Relaxed structures: YAlO3

In YAlO3, one Y atom in 8 was replaced by Sc or Ti. All runs used one cell of 40 atoms, in which the atoms and the lattice relaxed.

Sc substituting for Y in YAlO3 (R-3c), 1 in 8, relaxed in r2SCAN (VASP):
{"group": "R3", "cell": {"a": 10.481, "c": 12.684}, "sites": [["Al", "3a", 0, 0, 0.35], ["Al", "3a", 0, 0, 0.8546], ["Al", "9b", 0.0022, 0.5015, 0.35], ["Al", "9b", 0.1681, 0.3373, 0.1828], ["O", "9b", 0.0061, 0.2896, 0.5944], ["O", "9b", 0.0391, 0.1611, 0.7645], ["O", "9b", 0.0462, 0.6714, 0.7705], ["O", "9b", 0.0526, 0.8835, 0.2646], ["O", "9b", 0.119, 0.4519, 0.7649], ["O", "9b", 0.1335, 0.6687, 0.2682], ["O", "9b", 0.1672, 0.1256, 0.9346], ["O", "9b", 0.1733, 0.0551, 0.4245], ["Sc", "3a", 0, 0, 0.6322], ["Y", "3a", 0, 0, 0.0998], ["Y", "9b", 0.0075, 0.5024, 0.104], ["Y", "9b", 0.168, 0.3395, 0.9333]]}

Sc substituting for Y in YAlO3 (R-3c), 1 in 8, relaxed in PBEsol (GPAW):
{"group": "R3", "cell": {"a": 10.489, "c": 12.682}, "sites": [["Al", "3a", 0, 0, 0.3495], ["Al", "3a", 0, 0, 0.8556], ["Al", "9b", 0.0024, 0.5019, 0.3503], ["Al", "9b", 0.1683, 0.3374, 0.1827], ["O", "9b", 0.0073, 0.292, 0.5933], ["O", "9b", 0.0364, 0.1605, 0.7645], ["O", "9b", 0.0438, 0.672, 0.7711], ["O", "9b", 0.0509, 0.8819, 0.264], ["O", "9b", 0.1212, 0.4538, 0.7651], ["O", "9b", 0.1364, 0.6682, 0.2675], ["O", "9b", 0.1672, 0.1285, 0.9351], ["O", "9b", 0.1748, 0.0539, 0.4226], ["Sc", "3a", 0, 0, 0.6349], ["Y", "3a", 0, 0, 0.1001], ["Y", "9b", 0.0079, 0.5022, 0.1057], ["Y", "9b", 0.1682, 0.3406, 0.9332]]}

Ti substituting for Y in YAlO3 (R-3c), 1 in 8, spin-polarized, relaxed in r2SCAN (VASP):
{"group": "R3", "cell": {"a": 10.467, "c": 12.712}, "sites": [["Al", "3a", 0, 0, 0.3485], ["Al", "3a", 0, 0, 0.8557], ["Al", "9b", 0.0032, 0.5019, 0.3488], ["Al", "9b", 0.1684, 0.3388, 0.1818], ["O", "9b", 0.008, 0.2911, 0.5918], ["O", "9b", 0.0365, 0.1593, 0.7633], ["O", "9b", 0.0461, 0.6729, 0.7708], ["O", "9b", 0.0545, 0.8847, 0.263], ["O", "9b", 0.1186, 0.4512, 0.7636], ["O", "9b", 0.1383, 0.6696, 0.268], ["O", "9b", 0.1672, 0.1272, 0.9343], ["O", "9b", 0.1749, 0.0577, 0.4211], ["Ti", "3a", 0, 0, 0.6412], ["Y", "3a", 0, 0, 0.0987], ["Y", "9b", 0.01, 0.5034, 0.1035], ["Y", "9b", 0.1685, 0.3412, 0.9316]]}

Ti substituting for Y in YAlO3 (R-3c), 1 in 8, spin-polarized, relaxed in PBEsol (GPAW):
{"group": "R3", "cell": {"a": 10.476, "c": 12.707}, "sites": [["Al", "3a", 0, 0, 0.349], ["Al", "3a", 0, 0, 0.8577], ["Al", "9b", 0.0034, 0.5024, 0.35], ["Al", "9b", 0.1686, 0.3388, 0.1827], ["O", "9b", 0.0093, 0.2935, 0.5918], ["O", "9b", 0.034, 0.1587, 0.7643], ["O", "9b", 0.0439, 0.6738, 0.7728], ["O", "9b", 0.0531, 0.8832, 0.2636], ["O", "9b", 0.1209, 0.4528, 0.765], ["O", "9b", 0.141, 0.6691, 0.2683], ["O", "9b", 0.167, 0.1299, 0.9361], ["O", "9b", 0.1763, 0.0566, 0.4205], ["Ti", "3a", 0, 0, 0.6441], ["Y", "3a", 0, 0, 0.0995], ["Y", "9b", 0.0104, 0.5031, 0.1059], ["Y", "9b", 0.1688, 0.3425, 0.9319]]}
